Relaxed structures: TiAgAl2

Hydrostatic pressure was applied to TiAgAl2. The atoms and the lattice relaxed at each pressure.

TiAgAl2 (P4/mmm), relaxed in LDA (GPAW):
{"group": "P4/mmm", "cell": {"a": 4.031, "c": 3.759}, "sites": [["Ag", "1c", 0.5, 0.5, 0], ["Al", "2e", 0, 0.5, 0.5], ["Ti", "1a", 0, 0, 0]]}

TiAgAl2 (P4/mmm), relaxed in r2SCAN (VASP):
{"group": "P4/mmm", "cell": {"a": 4.086, "c": 3.819}, "sites": [["Ag", "1c", 0.5, 0.5, 0], ["Al", "2e", 0, 0.5, 0.5], ["Ti", "1a", 0, 0, 0]]}

TiAgAl2 (P4/mmm), at 1.5 GPa, relaxed in PBE (VASP):
{"group": "P4/mmm", "cell": {"a": 4.101, "c": 3.815}, "sites": [["Ag", "1c", 0.5, 0.5, 0], ["Al", "2e", 0, 0.5, 0.5], ["Ti", "1a", 0, 0, 0]]}

TiAgAl2 (P4/mmm), at 1.5 GPa, relaxed in LDA (GPAW):
{"group": "P4/mmm", "cell": {"a": 4.017, "c": 3.743}, "sites": [["Ag", "1c", 0.5, 0.5, 0], ["Al", "2e", 0, 0.5, 0.5], ["Ti", "1a", 0, 0, 0]]}

TiAgAl2 (P4/mmm), at 3 GPa, relaxed in PBE (VASP):
{"group": "P4/mmm", "cell": {"a": 4.085, "c": 3.797}, "sites": [["Ag", "1c", 0.5, 0.5, 0], ["Al", "2e", 0, 0.5, 0.5], ["Ti", "1a", 0, 0, 0]]}

TiAgAl2 (P4/mmm), at 3 GPa, relaxed in LDA (GPAW):
{"group": "P4/mmm", "cell": {"a": 4.003, "c": 3.728}, "sites": [["Ag", "1c", 0.5, 0.5, 0], ["Al", "2e", 0, 0.5, 0.5], ["Ti", "1a", 0, 0, 0]]}

TiAgAl2 (P4/mmm), at 4.5 GPa, relaxed in PBE (VASP):
{"group": "P4/mmm", "cell": {"a": 4.07, "c": 3.779}, "sites": [["Ag", "1c", 0.5, 0.5, 0], ["Al", "2e", 0, 0.5, 0.5], ["Ti", "1a", 0, 0, 0]]}

TiAgAl2 (P4/mmm), at 4.5 GPa, relaxed in LDA (GPAW):
{"group": "P4/mmm", "cell": {"a": 3.99, "c": 3.713}, "sites": [["Ag", "1c", 0.5, 0.5, 0], ["Al", "2e", 0, 0.5, 0.5], ["Ti", "1a", 0, 0, 0]]}

TiAgAl2 (P4/mmm), at 6 GPa, relaxed in PBE (VASP):
{"group": "P4/mmm", "cell": {"a": 4.056, "c": 3.763}, "sites": [["Ag", "1c", 0.5, 0.5, 0], ["Al", "2e", 0, 0.5, 0.5], ["Ti", "1a", 0, 0, 0]]}

TiAgAl2 (P4/mmm), at 6 GPa, relaxed in LDA (GPAW):
{"group": "P4/mmm", "cell": {"a": 3.978, "c": 3.699}, "sites": [["Ag", "1c", 0.5, 0.5, 0], ["Al", "2e", 0, 0.5, 0.5], ["Ti", "1a", 0, 0, 0]]}

TiAgAl2 (P4/mmm), at 6 GPa, relaxed in r2SCAN (VASP):
{"group": "P4/mmm", "cell": {"a": 4.028, "c": 3.755}, "sites": [["Ag", "1c", 0.5, 0.5, 0], ["Al", "2e", 0, 0.5, 0.5], ["Ti", "1a", 0, 0, 0]]}
